Relaxed structures: HfTiS2Se2

In HfTiS2Se2, one Se atom in 8 (next to 3 Hf) was replaced by P or Bi. All runs used one cell of 24 atoms, in which the atoms and the lattice relaxed.

HfTiS2Se2 (P3m1), relaxed in r2SCAN+D3(BJ) (VASP):
{"group": "P3m1", "cell": {"a": 3.595, "c": 11.872}, "sites": [["Hf", "1a", 0, 0, 0.9884], ["S", "1b", "1/3", "2/3", 0.6206], ["S", "1c", "2/3", "1/3", 0.8685], ["Se", "1b", "1/3", "2/3", 0.1261], ["Se", "1c", "2/3", "1/3", 0.3833], ["Ti", "1a", 0, 0, 0.5131]]}

HfTiS2Se2 (P3m1), relaxed in rev-vdW-DF2 (VASP):
{"group": "P3m1", "cell": {"a": 3.578, "c": 11.833}, "sites": [["Hf", "1a", 0, 0, 0.0117], ["S", "1b", "1/3", "2/3", 0.134], ["S", "1c", "2/3", "1/3", 0.3773], ["Se", "1b", "1/3", "2/3", 0.6199], ["Se", "1c", "2/3", "1/3", 0.8706], ["Ti", "1a", 0, 0, 0.4864]]}

P substituting for Se (next to 3 Hf) in HfTiS2Se2 (P3m1), 1 in 8, spin-polarized, relaxed in r2SCAN+D3(BJ) (VASP):
{"group": "P3m1", "cell": {"a": 7.164, "c": 11.659}, "sites": [["Hf", "1c", "2/3", "1/3", 0.0094], ["Hf", "3d", 0.1637, 0.3274, 0.0076], ["P", "1a", 0, 0, 0.8765], ["S", "1a", 0, 0, 0.3789], ["S", "1b", "1/3", "2/3", 0.1291], ["S", "3d", 0.3356, 0.1678, 0.1322], ["S", "3d", 0.5007, 0.0014, 0.3798], ["Se", "1b", "1/3", "2/3", 0.6202], ["Se", "3d", 0.3308, 0.1654, 0.6219], ["Se", "3d", 0.5007, 0.0014, 0.8679], ["Ti", "1c", "2/3", "1/3", 0.4916], ["Ti", "3d", 0.1667, 0.3335, 0.4887]]}

P substituting for Se (next to 3 Hf) in HfTiS2Se2 (P3m1), 1 in 8, spin-polarized, relaxed in rev-vdW-DF2 (VASP):
{"group": "P3m1", "cell": {"a": 7.135, "c": 11.646}, "sites": [["Hf", "1c", "2/3", "1/3", 0.01], ["Hf", "3d", 0.1637, 0.3274, 0.0074], ["P", "1a", 0, 0, 0.8734], ["S", "1a", 0, 0, 0.3774], ["S", "1b", "1/3", "2/3", 0.1313], ["S", "3d", 0.3356, 0.1678, 0.1346], ["S", "3d", 0.5007, 0.0014, 0.3783], ["Se", "1b", "1/3", "2/3", 0.6232], ["Se", "3d", 0.3302, 0.1651, 0.6249], ["Se", "3d", 0.5008, 0.0016, 0.8651], ["Ti", "1c", "2/3", "1/3", 0.4909], ["Ti", "3d", 0.1668, 0.3336, 0.4877]]}

Bi substituting for Se (next to 3 Hf) in HfTiS2Se2 (P3m1), 1 in 8, relaxed in r2SCAN+D3(BJ) (VASP):
{"group": "P3m1", "cell": {"a": 7.109, "c": 12.185}, "sites": [["Bi", "1a", 0, 0, 0.8364], ["Hf", "1c", "2/3", "1/3", 0.0148], ["Hf", "3d", 0.1686, 0.3373, 0.0228], ["S", "1a", 0, 0, 0.3791], ["S", "1b", "1/3", "2/3", 0.1399], ["S", "3d", 0.0016, 0.5008, 0.377], ["S", "3d", 0.335, 0.1675, 0.1357], ["Se", "1b", "1/3", "2/3", 0.6134], ["Se", "3d", 0.0012, 0.5006, 0.8788], ["Se", "3d", 0.3368, 0.1684, 0.6119], ["Ti", "1c", "2/3", "1/3", 0.4797], ["Ti", "3d", 0.1663, 0.3326, 0.486]]}

Bi substituting for Se (next to 3 Hf) in HfTiS2Se2 (P3m1), 1 in 8, relaxed in rev-vdW-DF2 (VASP):
{"group": "P3m1", "cell": {"a": 7.082, "c": 12.158}, "sites": [["Bi", "1a", 0, 0, 0.8339], ["Hf", "1c", "2/3", "1/3", 0.0159], ["Hf", "3d", 0.1688, 0.3376, 0.0228], ["S", "1a", 0, 0, 0.3779], ["S", "1b", "1/3", "2/3", 0.1424], ["S", "3d", 0.0034, 0.5017, 0.3751], ["S", "3d", 0.3343, 0.1672, 0.1388], ["Se", "1b", "1/3", "2/3", 0.6163], ["Se", "3d", 0.0009, 0.5005, 0.8759], ["Se", "3d", 0.339, 0.1695, 0.6138], ["Ti", "1c", "2/3", "1/3", 0.4754], ["Ti", "3d", 0.1656, 0.3312, 0.4863]]}
